Relaxed structures: Mn2FeGa

One point defect at a time was put into Mn2FeGa: Mn-on-Fe antisite; H interstitial; He interstitial. The perfect cell has 32 atoms. Its lattice was held, and the atoms relaxed.

A neutral Mn-on-Fe antisite in Mn2FeGa (P4/mmm), 32-atom cell, spin-polarized, relaxed in PBEsol:
{"group": "I4/mmm", "cell": {"a": 7.633, "c": 12.726}, "sites": [["Fe", "2b", 0, 0, 0.5], ["Fe", "4c", 0, 0.5, 0], ["Fe", "4d", 0, 0.5, 0.25], ["Fe", "4e", 0, 0, 0.25], ["Ga", "8f", 0.25, 0.25, 0.25], ["Ga", "8h", 0.2496, 0.2496, 0], ["Mn", "2a", 0, 0, 0], ["Mn", "16n", 0, 0.2496, 0.1251], ["Mn", "16n", 0, 0.25, 0.375]]}

A neutral Mn-on-Fe antisite in Mn2FeGa (P4/mmm), 32-atom cell, spin-polarized, relaxed in r2SCAN (doubtful):
{"group": "I4/mmm", "cell": {"a": 7.671, "c": 14.559}, "sites": [["Fe", "2b", 0, 0, 0.5], ["Fe", "4c", 0, 0.5, 0], ["Fe", "4d", 0, 0.5, 0.25], ["Fe", "4e", 0, 0, 0.2498], ["Ga", "8f", 0.25, 0.25, 0.25], ["Ga", "8h", 0.2489, 0.2489, 0], ["Mn", "2a", 0, 0, 0], ["Mn", "16n", 0, 0.25, 0.375], ["Mn", "16n", 0, 0.2518, 0.1269]]}

A neutral H interstitial in Mn2FeGa (P4/mmm), 32-atom cell, spin-polarized, relaxed in PBEsol:
{"group": "I4/mmm", "cell": {"a": 7.633, "c": 12.726}, "sites": [["Fe", "4e", 0, 0, 0.1357], ["Fe", "4e", 0, 0, 0.3745], ["Fe", "8g", 0, 0.5, 0.1241], ["Ga", "16m", 0.2493, 0.2493, 0.1251], ["H", "2a", 0, 0, 0], ["Mn", "8i", 0, 0.2495, 0], ["Mn", "8j", 0, 0.2496, 0.5], ["Mn", "16n", 0, 0.2525, 0.2514]]}

A neutral H interstitial in Mn2FeGa (P4/mmm), 32-atom cell, spin-polarized, relaxed in r2SCAN (doubtful):
{"group": "I4/mmm", "cell": {"a": 7.671, "c": 14.559}, "sites": [["Fe", "4e", 0, 0, 0.1261], ["Fe", "4e", 0, 0, 0.3743], ["Fe", "8g", 0, 0.5, 0.1245], ["Ga", "16m", 0.25, 0.25, 0.125], ["H", "2a", 0, 0, 0], ["Mn", "8i", 0, 0.2529, 0], ["Mn", "8j", 0, 0.2493, 0.5], ["Mn", "16n", 0, 0.2504, 0.2495]]}

A neutral He interstitial in Mn2FeGa (P4/mmm), 32-atom cell, spin-polarized, relaxed in PBEsol:
{"group": "Fmm2", "cell": {"a": 10.794, "b": 12.726, "c": 10.794}, "sites": [["Fe", "8c", 0, 0.1244, 0.8813], ["Fe", "8c", 0, 0.1415, 0.3811], ["Fe", "16e", 0.2499, 0.1269, 0.1314], ["Ga", "8c", 0, 0.1253, 0.6299], ["Ga", "8c", 0, 0.1253, 0.1328], ["Ga", "16e", 0.2486, 0.1253, 0.3813], ["He", "4a", 0, 0, 0.3844], ["Mn", "8d", 0.1248, 0, 0.0062], ["Mn", "8d", 0.1249, 0, 0.7565], ["Mn", "8d", 0.1306, 0, 0.2506], ["Mn", "8d", 0.131, 0, 0.5122], ["Mn", "16e", 0.1261, 0.2475, 0.0074], ["Mn", "16e", 0.1261, 0.2475, 0.7552]]}

A neutral He interstitial in Mn2FeGa (P4/mmm), 32-atom cell, spin-polarized, relaxed in r2SCAN (doubtful):
{"group": "Fmm2", "cell": {"a": 10.848, "b": 14.559, "c": 10.848}, "sites": [["Fe", "8c", 0, 0.1261, 0.8813], ["Fe", "8c", 0, 0.1337, 0.3808], ["Fe", "16e", 0.2498, 0.1261, 0.1314], ["Ga", "8c", 0, 0.1252, 0.6307], ["Ga", "8c", 0, 0.1252, 0.1318], ["Ga", "16e", 0.2494, 0.1252, 0.3813], ["He", "4a", 0, 0, 0.386], ["Mn", "8d", 0.1232, 0, 0.0046], ["Mn", "8d", 0.1234, 0, 0.758], ["Mn", "8d", 0.1337, 0, 0.2473], ["Mn", "8d", 0.1347, 0, 0.5156], ["Mn", "16e", 0.1252, 0.2499, 0.756], ["Mn", "16e", 0.1253, 0.25, 0.5065]]}
